Relaxed structures: GaAlP2

The amount of Ge in GaAlP2 was varied, by putting it in place of one Al atom in cells of 28 and 16 atoms. In each cell the atoms and the lattice relaxed.

Ge substituting for Al in GaAlP2 (R3m), 14.3% Ge, relaxed in PBE (VASP):
{"group": "R3", "cell": {"a": 10.327, "c": 19.056}, "sites": [["Al", "9b", 0.0449, 0.2363, 0.7383], ["Al", "9b", 0.1435, 0.7132, 0.0714], ["Ga", "3a", 0, 0, 0.5717], ["Ga", "9b", 0.0482, 0.2398, 0.2378], ["Ga", "9b", 0.1426, 0.714, 0.5711], ["Ge", "3a", 0, 0, 0.0705], ["P", "3a", 0, 0, 0.1973], ["P", "3a", 0, 0, 0.697], ["P", "9b", 0.0467, 0.2371, 0.3632], ["P", "9b", 0.0473, 0.2377, 0.863], ["P", "9b", 0.1389, 0.7163, 0.6968], ["P", "9b", 0.1427, 0.7138, 0.1962]]}

Ge substituting for Al in GaAlP2 (R3m), 25% Ge, relaxed in PBE (VASP):
{"group": "R3m", "cell": {"a": 7.819, "c": 19.07}, "sites": [["Al", "9b", 0.1672, 0.3345, 0.3339], ["Ga", "3a", 0, 0, 0.5005], ["Ga", "9b", 0.0012, 0.5006, 0.4994], ["Ge", "3a", 0, 0, 0.9983], ["P", "3a", 0, 0, 0.1254], ["P", "3a", 0, 0, 0.626], ["P", "9b", 0.0005, 0.5002, 0.1251], ["P", "9b", 0.1706, 0.3412, 0.9582]]}
